Relaxed structures: NaSnS2

The Na and Sn atoms of NaSnS2 were arranged in different patterns on the sites that they share. All patterns used one cell of 16 atoms with 8 of these sites, and the atoms and the lattice relaxed.

NaSnS2 (P4/mmm), relaxed in PBEsol (VASP):
{"group": "P4/mmm", "cell": {"a": 3.943, "c": 5.305}, "sites": [["Na", "1d", 0.5, 0.5, 0.5], ["S", "1b", 0, 0, 0.5], ["S", "1c", 0.5, 0.5, 0], ["Sn", "1a", 0, 0, 0]]}
